Relaxed structures: CaMgOS

The O and S atoms of CaMgOS were arranged in different patterns on the sites that they share. All patterns used one cell of 16 atoms with 8 of these sites, and the atoms and the lattice relaxed.

CaMgOS (Pm), Pm order with 67% unlike pairs, relaxed in PBEsol (VASP) (doubtful: the cells may differ in a second way, such as a distortion that only some of them made, so their differences needn't come from the stated change):
{"group": "Pm", "cell": {"a": 6.345, "b": 3.497, "c": 6.348, "beta": 102.65}, "sites": [["Ca", "1a", 0.5309, 0, 0.4734], ["Ca", "1b", 0.0159, 0.5, 0.5145], ["Mg", "1a", 0.9403, 0, 0.0761], ["Mg", "1b", 0.3895, 0.5, 0.8722], ["O", "1a", 0.2821, 0, 0.7108], ["O", "1a", 0.8302, 0, 0.3408], ["S", "1b", 0.2553, 0.5, 0.1999], ["S", "1b", 0.7557, 0.5, 0.8122]]}

CaMgOS (P21/m), Pm order with 50% unlike pairs, relaxed in PBEsol (VASP):
{"group": "P2_1/m", "cell": {"a": 6.059, "b": 3.507, "c": 6.114, "beta": 109.09}, "sites": [["Ca", "2e", 0.4813, 0.75, 0.2187], ["Mg", "2e", 0.0034, 0.75, 0.7916], ["O", "2e", 0.2217, 0.25, 0], ["S", "2e", 0.2302, 0.75, 0.4996]]}
